Relaxed structures: Sc3Hf5N8

In Sc3Hf5N8, a fraction x of the Hf atoms was replaced by Ti. Every composition used one cell of 16 atoms with 5 of these sites, and the atoms and the lattice relaxed.

Sc3Hf5N8 (R-3m), relaxed in PBEsol (GPAW):
{"group": "R-3m", "cell": {"a": 6.347, "c": 15.553}, "sites": [["Hf", "3a", 0, 0, 0], ["Hf", "3b", 0, 0, 0.5], ["Hf", "9e", 0, 0.5, 0], ["N", "6c", 0, 0, 0.251], ["N", "18h", 0.0006, 0.5003, 0.2503], ["Sc", "9d", 0, 0.5, 0.5]]}

Sc3Hf3Ti2N8 (R-3m), relaxed in PBEsol (GPAW):
{"group": "R-3m", "cell": {"a": 6.257, "c": 15.323}, "sites": [["Hf", "9e", 0, 0.5, 0], ["N", "6c", 0, 0, 0.2507], ["N", "18h", 0.0004, 0.5002, 0.2502], ["Sc", "9d", 0, 0.5, 0.5], ["Ti", "3a", 0, 0, 0], ["Ti", "3b", 0, 0, 0.5]]}

Sc3Hf2Ti3N8 (C2/m), relaxed in PBEsol (GPAW):
{"group": "C2/m", "cell": {"a": 10.719, "b": 6.203, "c": 6.201, "beta": 125.16}, "sites": [["Hf", "4e", 0.25, 0.25, 0], ["N", "4i", 0.2459, 0.5, 0.245], ["N", "4i", 0.25, 0.5, 0.7501], ["N", "8j", 0, 0.254, 0.7539], ["Sc", "2c", 0, 0, 0.5], ["Sc", "4f", 0.25, 0.25, 0.5], ["Ti", "2a", 0, 0, 0], ["Ti", "2b", 0, 0.5, 0], ["Ti", "2d", 0, 0.5, 0.5]]}

Sc3HfTi4N8 (C2/m), relaxed in PBEsol (GPAW):
{"group": "C2/m", "cell": {"a": 10.622, "b": 6.131, "c": 6.145, "beta": 125.17}, "sites": [["Hf", "2b", 0, 0.5, 0], ["N", "4i", 0.2499, 0.5, 0.2411], ["N", "4i", 0.25, 0.5, 0.7581], ["N", "8j", 0.0041, 0.2498, 0.7538], ["Sc", "2c", 0, 0, 0.5], ["Sc", "4f", 0.25, 0.25, 0.5], ["Ti", "2a", 0, 0, 0], ["Ti", "2d", 0, 0.5, 0.5], ["Ti", "4e", 0.25, 0.25, 0]]}

Sc3Ti5N8 (R-3m), relaxed in PBEsol (GPAW):
{"group": "R-3m", "cell": {"a": 6.065, "c": 14.912}, "sites": [["N", "6c", 0, 0, 0.2545], ["N", "18h", 0.0055, 0.5028, 0.2528], ["Sc", "9d", 0, 0.5, 0.5], ["Ti", "3a", 0, 0, 0], ["Ti", "3b", 0, 0, 0.5], ["Ti", "9e", 0, 0.5, 0]]}
